Relaxed structures: GaAl2As2Sb

In GaAl2As2Sb, every Ga atom was replaced by B or In. Each began in the structure of GaAl2As2Sb, and the atoms and the lattice relaxed within its symmetry.

InAl2As2Sb (Cm), held on the lattice of GaAl2As2Sb, relaxed in PBE (Quantum ESPRESSO):
{"group": "Cm", "cell": {"a": 13.818, "b": 4.174, "c": 5.894, "beta": 115.17}, "sites": [["Al", "2a", 0.0067, 0, 0.0196], ["Al", "2a", 0.3351, 0, 0.3115], ["As", "2a", 0.1654, 0, 0.9412], ["As", "2a", 0.4935, 0, 0.2281], ["In", "2a", 0.158, 0.5, 0.668], ["Sb", "2a", 0.3413, 0.5, 0.5816]]}
